PdNiCuIn (I-4m2)

PdNiCuIn was built from PdNiCuGa (I-4m2) by replacing Ga by In.

The geometry is from r2SCAN (our DFT code, 500 eV cutoff) under symmetry constraints. Values from the hybrid HSE06 (our DFT code) follow a separate relaxation.

Computing times, on virtual CPUs of a shared AMD EPYC server
Method | k-points | One run
r2SCAN (our DFT code) | 13×13×13 | 80 s on 1 CPU
TPSS (VASP) | 13×13×13 | not given
rMS-RPBEl (VASP) | 13×13×13 | not given
HSE06 (our DFT code) | 11×11×11 | 51 s on 8 CPUs
HSE12 (our DFT code) | 11×11×11 | 57 s on 8 CPUs
One run is the wall time to compute the 4-atom cell from scratch, at fixed geometry with those k-points, plus any analysis of its bands, orbitals and charges, which differs between methods.

The properties listed below are for a state with no moment on Ni. The plasma energy is the unscreened one, from the bands' slopes on the Fermi surface, which was sampled on a fine grid of its own, and not on the k-mesh. It is not the plasmon's energy, which is shifted by transitions between bands. Among metals that have been measured, Drude fits to optical data mostly come within 10% of such values for simple and noble metals. They are up to about 40% lower for transition metals and their compounds, and lower still for strongly correlated ones. The mean over directions is a root mean square. The resistivity is only the part that phonons cause in a perfect, ordered crystal, by the Boltzmann equation with harmonic phonons and no thermal expansion. In tests, half of 74 compounds measured 1.1 to 2 times r2SCAN's value, or 1.2 to 2.1 times PBEsol's, in part from their defects. A quarter measured more, carbides often several times as much, and a few about a third less than was computed. The mean over directions is the inverse of the mean conductivity, and is near a polycrystal's value. HSE06 tends to make a metal's bands too wide and its moments too large, so a GGA is often nearer to measurement.

The crystal is tetragonal (I-4m2). Its primitive cell in fractional coordinates:
a, b, c = 4.564, 4.564, 4.564 Å; α, β, γ = 128.58°, 128.58°, 75.69°
Ni 0 0 0
Cu 0.25 0.75 0.5
In 0.75 0.25 0.5
Pd 0.5 0.5 0

Property | Method and value
Formation energy (eV/atom) | r2SCAN gives −0.225, HSE06 gives −0.321
Volume per atom (Å³) | r2SCAN gives 14.13, HSE06 gives 14.29
Resistivity from phonons at 300 K (mean over directions), in μΩ cm | r2SCAN gives 4.16
Drude plasma energy (mean over directions), in eV | r2SCAN gives 6.43

It has no band gap in r2SCAN. It has none in HSE06 or HSE12 either.

At 0 K, r2SCAN finds no imaginary vibration in a supercell of 500 atoms.